Monoclinic ZrTa4C5 from first principles

The starting structure is that of TaC (Fm-3m), with 1/5 of the Ta replaced by Zr in one ordered arrangement.

PBE: plane-wave DFT (VASP), gave the structure
PET-OMat-S: machine-learned potential, relaxed for itself

Computing times, on virtual CPUs of a shared server
Method | k-points | One run
PBE (VASP) | 10×10×10 | 3.7 min on 4 CPUs
PET-OMat-S | n/a | under 1 s on 1 CPU
One run is the wall time to compute the 10-atom cell from scratch, at fixed geometry with those k-points, plus any analysis of its bands, orbitals and charges, which differs between methods.

The density of states is a broadened average over interpolated bands, and can be 20% or more from the value at the Fermi level itself. The formation energy's elemental references include diamond-cubic C.

The crystal is monoclinic (C2/m). Its primitive cell in fractional coordinates:
a, b, c = 3.194, 5.536, 7.146 Å; α, β, γ = 75.06°, 102.91°, 106.77°
C 0.6049 0.8128 0.3969
C 0.3951 0.1872 0.6031
C 0.2024 0.5983 0.8064
C 0 0 0
C 0.7976 0.4017 0.1936
Zr 0 0.5 0.5
Ta 0.4003 0.7005 0.1001
Ta 0.1999 0.1037 0.2961
Ta 0.8001 0.8963 0.7039
Ta 0.5997 0.2995 0.8999

At 0 K, PET-OMat-S finds no imaginary vibration in a supercell of 80 atoms.

Property | PBE | PET-OMat-S
Formation energy (eV/atom) | −0.722 | −0.721
Volume per atom (Å³) | 11.54 | 11.53
Bulk modulus (GPa) | n/a | 291
Density of states at E_F (states/eV per atom) | 0.29 | n/a

It has no band gap in PBE, and the states at the Fermi level are mainly Ta d and C p.